Relaxed structures: InGaAs2

Films of InGaAs2 with (010) faces were cut to different thicknesses. Each has the bulk's composition, and bare surfaces. Indices refer to the conventional cell of the ordered crystal (Cm). On the cubic axes of the simpler crystal in which Ga and In aren't told apart, (010) is of the type {110}. The in-plane lattice was held at the bulk's, and all atoms relaxed.

The (010) surface of InGaAs2 (Cm), 4.2 Å film, relaxed in PBE (GPAW):
16
Lattice="7.3267 0 0 -2.4066 13.7728 0 0 0 15.1086" pbc="T T F"
As -1.284 9.404 6.118
As 3.412 12.917 6.15
As 1.157 5.772 6.326
As 3.397 2.391 6.357
In 3.845 10.491 7.124
Ga 3.817 0.106 7.249
In -0.991 7.032 7.256
Ga 1.436 3.534 7.371
Ga 0.232 10.421 7.738
In 0.212 0.146 7.852
Ga 2.613 6.992 7.86
In 5.048 3.604 7.984
As 2.194 9.278 8.752
As -0.047 12.659 8.782
As -0.081 2.518 8.991
As 4.615 6.031 8.959

The (010) surface of InGaAs2 (Cm), 6.3 Å film, relaxed in PBE (GPAW):
24
Lattice="7.3267 0 0 -2.4066 13.7728 0 0 0 17.2171" pbc="T T F"
As 3.576 2.481 6.23
As 3.557 13.022 6.197
As 1.425 5.949 6.319
As -1.061 9.613 6.29
In -0.944 7.027 6.835
In 3.814 10.466 6.835
Ga 3.771 0.113 6.932
Ga 1.464 3.551 6.935
As -0.095 2.543 8.609
In 4.631 3.284 8.609
As 4.677 5.969 8.609
Ga 2.25 6.696 8.609
As 2.205 9.253 8.609
Ga -0.171 10.169 8.609
As -0.093 12.73 8.609
In 4.671 13.631 8.609
Ga 3.771 0.113 10.285
Ga 1.464 3.551 10.282
In -0.944 7.027 10.382
In 3.814 10.466 10.382
As 1.425 5.949 10.898
As -1.061 9.613 10.927
As 3.576 2.481 10.987
As 3.557 13.022 11.02

The (010) surface of InGaAs2 (Cm), 8.4 Å film, relaxed in PBE (GPAW):
32
Lattice="7.3267 0 0 -2.4066 13.7728 0 0 0 19.3257" pbc="T T F"
As 3.553 2.474 6.215
As 3.573 13.026 6.159
As 1.392 5.94 6.304
As -1.055 9.61 6.254
In 3.876 10.51 6.939
Ga 3.845 0.149 7.034
In -0.92 7.063 6.966
Ga 1.5 3.581 7.06
In 4.816 13.707 8.438
In 4.73 3.336 8.466
Ga 2.311 6.763 8.487
Ga -0.062 10.253 8.463
As 2.262 9.29 8.636
As -0.029 2.592 8.726
As 4.695 5.997 8.663
As 0.005 12.777 8.696
As 1.208 5.891 10.63
As -1.232 9.479 10.6
As 3.466 2.403 10.69
As 3.492 12.884 10.663
Ga 1.108 13.65 10.839
Ga 1.142 3.367 10.862
In 6.02 6.821 10.887
In 3.526 10.222 10.86
Ga 2.642 7.035 12.292
Ga 0.297 10.468 12.265
In 0.283 0.176 12.36
In 5.079 3.624 12.387
As 0.189 12.826 13.021
As 0.149 2.723 13.071
As 2.35 9.36 13.11
As 4.776 6.14 13.167

The (010) surface of InGaAs2 (Cm), 10.5 Å film, relaxed in PBE (GPAW):
40
Lattice="7.3267 0 0 -2.4066 13.7728 0 0 0 21.4342" pbc="T T F"
As 3.593 2.49 6.213
As 3.597 13.052 6.176
As 1.451 5.971 6.341
As -1.017 9.658 6.313
In -0.873 7.096 6.922
In 3.889 10.531 6.914
Ga 3.855 0.159 7.011
Ga 1.535 3.596 7.024
In 4.742 3.341 8.493
In 4.803 13.709 8.496
As 4.72 6.002 8.573
Ga 2.336 6.766 8.559
As 2.261 9.29 8.58
Ga -0.064 10.259 8.562
As -0.018 2.597 8.657
As -0.005 12.784 8.656
As 3.514 2.44 10.717
Ga 1.187 3.397 10.717
As 1.284 5.923 10.717
In 6.082 6.834 10.717
As -1.18 9.515 10.717
In 3.559 10.239 10.717
As 3.511 12.912 10.717
Ga 1.124 13.694 10.717
As -0.018 2.597 12.778
As -0.005 12.784 12.778
In 4.742 3.341 12.941
As 4.72 6.002 12.861
Ga 2.336 6.766 12.876
As 2.261 9.29 12.854
Ga -0.064 10.259 12.872
In 4.803 13.709 12.938
Ga 3.855 0.159 14.423
Ga 1.535 3.596 14.411
In -0.873 7.096 14.512
In 3.889 10.531 14.52
As 1.451 5.971 15.093
As -1.017 9.658 15.121
As 3.593 2.49 15.221
As 3.597 13.052 15.258
